Relaxed structures: MgZnO2

Biaxial strain was applied to MgZnO2 in the (100) plane. Positive strain is tensile. Indices refer to the conventional cell of the ordered crystal (P-4m2). On the cubic axes of the simpler crystal in which Mg and Zn aren't told apart, (100) is of the type {110}. The atoms and the rest of the lattice relaxed, so that the only stress is the imposed one.

MgZnO2 (P-4m2), relaxed in PW91 (SIESTA):
{"group": "P-4m2", "cell": {"a": 3.296, "c": 4.537}, "sites": [["Mg", "1a", 0, 0, 0], ["O", "2g", 0, 0.5, 0.2476], ["Zn", "1c", 0.5, 0.5, 0.5]]}

MgZnO2 (P-4m2), -1.6% biaxial strain in the (100) plane, relaxed in PBEsol (Quantum ESPRESSO):
{"group": "Pmm2", "cell": {"a": 3.196, "b": 3.295, "c": 4.409}, "sites": [["Mg", "1a", 0, 0, 0.0033], ["O", "1b", 0, 0.5, 0.2437], ["O", "1c", 0.5, 0, 0.7491], ["Zn", "1d", 0.5, 0.5, 0.504]]}

MgZnO2 (P-4m2), -1.6% biaxial strain in the (100) plane, relaxed in PBE (VASP):
{"group": "Pmm2", "cell": {"a": 3.231, "b": 3.329, "c": 4.477}, "sites": [["Mg", "1a", 0, 0, 0.003], ["O", "1b", 0, 0.5, 0.2414], ["O", "1c", 0.5, 0, 0.7519], ["Zn", "1d", 0.5, 0.5, 0.5037]]}

MgZnO2 (P-4m2), -1.6% biaxial strain in the (100) plane, relaxed in r2SCAN (VASP):
{"group": "Pmm2", "cell": {"a": 3.191, "b": 3.289, "c": 4.425}, "sites": [["Mg", "1a", 0, 0, 0.0031], ["O", "1b", 0, 0.5, 0.2421], ["O", "1c", 0.5, 0, 0.7507], ["Zn", "1d", 0.5, 0.5, 0.5041]]}

MgZnO2 (P-4m2), -1.6% biaxial strain in the (100) plane, relaxed in PW91 (SIESTA):
{"group": "Pmm2", "cell": {"a": 3.243, "b": 3.346, "c": 4.464}, "sites": [["Mg", "1a", 0, 0, 0.0031], ["O", "1b", 0, 0.5, 0.244], ["O", "1c", 0.5, 0, 0.7491], ["Zn", "1d", 0.5, 0.5, 0.5039]]}

MgZnO2 (P-4m2), -0.8% biaxial strain in the (100) plane, relaxed in PBEsol (Quantum ESPRESSO):
{"group": "Pmm2", "cell": {"a": 3.222, "b": 3.269, "c": 4.445}, "sites": [["Mg", "1a", 0, 0, 0.0015], ["O", "1b", 0, 0.5, 0.2457], ["O", "1c", 0.5, 0, 0.7509], ["Zn", "1d", 0.5, 0.5, 0.5018]]}

MgZnO2 (P-4m2), -0.8% biaxial strain in the (100) plane, relaxed in PBE (VASP):
{"group": "Pmm2", "cell": {"a": 3.258, "b": 3.306, "c": 4.514}, "sites": [["Mg", "1a", 0, 0, 0.0014], ["O", "1b", 0, 0.5, 0.2433], ["O", "1c", 0.5, 0, 0.7536], ["Zn", "1d", 0.5, 0.5, 0.5018]]}

MgZnO2 (P-4m2), -0.8% biaxial strain in the (100) plane, relaxed in r2SCAN (VASP):
{"group": "Pmm2", "cell": {"a": 3.217, "b": 3.266, "c": 4.461}, "sites": [["Mg", "1a", 0, 0, 0.0014], ["O", "1b", 0, 0.5, 0.2439], ["O", "1c", 0.5, 0, 0.7524], ["Zn", "1d", 0.5, 0.5, 0.5023]]}

MgZnO2 (P-4m2), -0.8% biaxial strain in the (100) plane, relaxed in PW91 (SIESTA):
{"group": "Pmm2", "cell": {"a": 3.27, "b": 3.318, "c": 4.501}, "sites": [["Mg", "1a", 0, 0, 0.0013], ["O", "1b", 0, 0.5, 0.246], ["O", "1c", 0.5, 0, 0.7509], ["Zn", "1d", 0.5, 0.5, 0.5018]]}

MgZnO2 (P-4m2), +0.8% biaxial strain in the (100) plane, relaxed in PBEsol (Quantum ESPRESSO):
{"group": "Pmm2", "cell": {"a": 3.223, "b": 3.274, "c": 4.517}, "sites": [["Mg", "1a", 0, 0, 0.0015], ["O", "1b", 0, 0.5, 0.2459], ["O", "1c", 0.5, 0, 0.7507], ["Zn", "1d", 0.5, 0.5, 0.5019]]}

MgZnO2 (P-4m2), +0.8% biaxial strain in the (100) plane, relaxed in PBE (VASP):
{"group": "Pmm2", "cell": {"a": 3.263, "b": 3.31, "c": 4.586}, "sites": [["Mg", "1a", 0, 0, 0.0013], ["O", "1b", 0, 0.5, 0.2436], ["O", "1c", 0.5, 0, 0.7535], ["Zn", "1d", 0.5, 0.5, 0.5016]]}

MgZnO2 (P-4m2), +0.8% biaxial strain in the (100) plane, relaxed in r2SCAN (VASP):
{"group": "Pmm2", "cell": {"a": 3.22, "b": 3.269, "c": 4.533}, "sites": [["Mg", "1a", 0, 0, 0.0013], ["O", "1b", 0, 0.5, 0.2444], ["O", "1c", 0.5, 0, 0.7524], ["Zn", "1d", 0.5, 0.5, 0.5018]]}

MgZnO2 (P-4m2), +0.8% biaxial strain in the (100) plane, relaxed in PW91 (SIESTA):
{"group": "Pmm2", "cell": {"a": 3.275, "b": 3.323, "c": 4.573}, "sites": [["Mg", "1a", 0, 0, 0.0013], ["O", "1b", 0, 0.5, 0.2462], ["O", "1c", 0.5, 0, 0.7509], ["Zn", "1d", 0.5, 0.5, 0.5016]]}

MgZnO2 (P-4m2), +1.6% biaxial strain in the (100) plane, relaxed in PBEsol (Quantum ESPRESSO):
{"group": "Pmm2", "cell": {"a": 3.202, "b": 3.3, "c": 4.553}, "sites": [["Mg", "1a", 0, 0, 0.0028], ["O", "1b", 0, 0.5, 0.2446], ["O", "1c", 0.5, 0, 0.7491], ["Zn", "1d", 0.5, 0.5, 0.5035]]}

MgZnO2 (P-4m2), +1.6% biaxial strain in the (100) plane, relaxed in PBE (VASP):
{"group": "Pmm2", "cell": {"a": 3.243, "b": 3.336, "c": 4.623}, "sites": [["Mg", "1a", 0, 0, 0.0024], ["O", "1b", 0, 0.5, 0.2424], ["O", "1c", 0.5, 0, 0.7522], ["Zn", "1d", 0.5, 0.5, 0.503]]}

MgZnO2 (P-4m2), +1.6% biaxial strain in the (100) plane, relaxed in r2SCAN (VASP):
{"group": "Pmm2", "cell": {"a": 3.2, "b": 3.294, "c": 4.569}, "sites": [["Mg", "1a", 0, 0, 0.0025], ["O", "1b", 0, 0.5, 0.2432], ["O", "1c", 0.5, 0, 0.751], ["Zn", "1d", 0.5, 0.5, 0.5033]]}

MgZnO2 (P-4m2), +1.6% biaxial strain in the (100) plane, relaxed in PW91 (SIESTA):
{"group": "Pmm2", "cell": {"a": 3.256, "b": 3.349, "c": 4.61}, "sites": [["Mg", "1a", 0, 0, 0.0024], ["O", "1b", 0, 0.5, 0.245], ["O", "1c", 0.5, 0, 0.7496], ["Zn", "1d", 0.5, 0.5, 0.503]]}

MgZnO2 (P-4m2), +1.6% biaxial strain in the (100) plane, other dimensions held, relaxed in PBEsol (Quantum ESPRESSO):
{"group": "Pmm2", "cell": {"a": 3.248, "b": 3.3, "c": 4.553}, "sites": [["Mg", "1a", 0, 0, 0.0014], ["O", "1b", 0, 0.5, 0.2464], ["O", "1c", 0.5, 0, 0.7504], ["Zn", "1d", 0.5, 0.5, 0.5018]]}

MgZnO2 (P-4m2), +1.6% biaxial strain in the (100) plane, other dimensions held, relaxed in PBE (VASP):
{"group": "Pmm2", "cell": {"a": 3.284, "b": 3.336, "c": 4.623}, "sites": [["Mg", "1a", 0, 0, 0.0013], ["O", "1b", 0, 0.5, 0.2438], ["O", "1c", 0.5, 0, 0.7533], ["Zn", "1d", 0.5, 0.5, 0.5016]]}

MgZnO2 (P-4m2), +1.6% biaxial strain in the (100) plane, other dimensions held, relaxed in r2SCAN (VASP):
{"group": "Pmm2", "cell": {"a": 3.243, "b": 3.294, "c": 4.569}, "sites": [["Mg", "1a", 0, 0, 0.0014], ["O", "1b", 0, 0.5, 0.2447], ["O", "1c", 0.5, 0, 0.7522], ["Zn", "1d", 0.5, 0.5, 0.5017]]}

MgZnO2 (P-4m2), +1.6% biaxial strain in the (100) plane, other dimensions held, relaxed in PW91 (SIESTA):
{"group": "Pmm2", "cell": {"a": 3.296, "b": 3.349, "c": 4.61}, "sites": [["Mg", "1a", 0, 0, 0.0013], ["O", "1b", 0, 0.5, 0.2464], ["O", "1c", 0.5, 0, 0.7506], ["Zn", "1d", 0.5, 0.5, 0.5016]]}
